Relaxed structures: HCrO2

In HCrO2, every Cr atom was replaced by Al, Fe or Ni. Each began in the structure of HCrO2, and the atoms and the lattice relaxed within its symmetry.

HFeO2 (Cm), spin-polarized, relaxed in PBEsol (VASP):
{"group": "Cm", "cell": {"a": 5.304, "b": 2.969, "c": 4.872, "beta": 109.92}, "sites": [["Fe", "2a", 0.4856, 0.5, 0.9837], ["H", "2a", 0.4893, 0, 0.4542], ["O", "2a", 0.1012, 0.5, 0.7916], ["O", "2a", 0.4105, 0, 0.2303]]}

HAlO2 (Cm), held on the lattice of HCrO2, relaxed in PBEsol (VASP):
{"group": "Cm", "cell": {"a": 5.002, "b": 2.979, "c": 4.73, "beta": 109.71}, "sites": [["Al", "2a", 0.4979, 0.5, 0.9882], ["H", "2a", 0.4844, 0, 0.4596], ["O", "2a", 0.1007, 0.5, 0.7911], ["O", "2a", 0.4036, 0, 0.2209]]}
